Relaxed structures: Tl

In pure Tl, one Tl atom in 36 was replaced by In or Sn. All runs used one cell of 36 atoms, in which the atoms and the lattice relaxed.

In substituting for Tl in Tl (P63/mmc), 1 in 36, relaxed in PBEsol (VASP):
{"group": "P-6m2", "cell": {"a": 10.436, "c": 10.941}, "sites": [["In", "1a", 0, 0, 0], ["Tl", "1b", 0, 0, 0.5], ["Tl", "1c", "1/3", "2/3", 0], ["Tl", "1d", "1/3", "2/3", 0.5], ["Tl", "1e", "2/3", "1/3", 0], ["Tl", "1f", "2/3", "1/3", 0.5], ["Tl", "6l", 0.3325, 0.001, 0], ["Tl", "6m", 0.001, 0.3338, 0.5], ["Tl", "6n", 0.1104, 0.2209, 0.2482], ["Tl", "6n", 0.111, 0.5555, 0.249], ["Tl", "6n", 0.4445, 0.2222, 0.2507]]}

Sn substituting for Tl in Tl (P63/mmc), 1 in 36, relaxed in PBEsol (VASP):
{"group": "P-6m2", "cell": {"a": 10.434, "c": 10.937}, "sites": [["Sn", "1a", 0, 0, 0], ["Tl", "1b", 0, 0, 0.5], ["Tl", "1c", "1/3", "2/3", 0], ["Tl", "1d", "1/3", "2/3", 0.5], ["Tl", "1e", "2/3", "1/3", 0], ["Tl", "1f", "2/3", "1/3", 0.5], ["Tl", "6l", 0.3312, 0.0007, 0], ["Tl", "6m", 0.3342, 0, 0.5], ["Tl", "6n", 0.1103, 0.2206, 0.2488], ["Tl", "6n", 0.1109, 0.5554, 0.248], ["Tl", "6n", 0.4458, 0.2229, 0.2503]]}
